Au3InBi (P2/m)

The starting structure is that of Au3In2 (P-3m1), with 1/2 of the In replaced by Bi in one ordered arrangement.

We optimised the atoms and lattice with plane-wave PBEsol in VASP, keeping the symmetry. For comparison we relaxed it with the machine-learned potential SevenNet-l3i5.

Computing times, on virtual CPUs of a shared server
Method | k-points | One run
PBEsol (VASP) | 5×7×4 | 3.1 min on 2 CPUs
SevenNet-l3i5 | n/a | under 1 s on 1 CPU
One run is the wall time to compute the 10-atom cell from scratch, at fixed geometry with those k-points, plus any analysis of its bands, orbitals and charges, which differs between methods.

A machine-learned potential finds that this structure, once disturbed, distorts and gains at least 11 meV per atom. The density of states is a broadened average over interpolated bands, and can be 20% or more from the value at the Fermi level itself. A review of the runs doubts the density of states, as the k-mesh, or the interpolation on it, may be too coarse.

Property | Method and value
Formation energy (eV/atom) | PBEsol gives −0.061, SevenNet-l3i5 gives −0.090
Volume per atom (Å³) | PBEsol gives 22.31, SevenNet-l3i5 gives 23.77
Density of states at E_F (states/eV per atom) | PBEsol gives 0.32

It has no band gap in PBEsol.

At 0 K, SevenNet-l3i5 finds almost no stiffness against one strain.

data_Au3InBi
_symmetry_space_group_name_H-M 'P2/m'
_symmetry_Int_Tables_number 10
_cell_length_a 6.014
_cell_length_b 4.759
_cell_length_c 7.8
_cell_angle_alpha 90
_cell_angle_beta 91.82
_cell_angle_gamma 90
loop_
_atom_site_label
_atom_site_fract_x
_atom_site_fract_y
_atom_site_fract_z
In1 0.6802 0.5 0.1833
Au1 0.1859 0.5 0.1473
Au2 0 0 0
Au3 0.1786 0 0.669
Au4 0 0.5 0.5
Bi1 0.3206 0 0.3194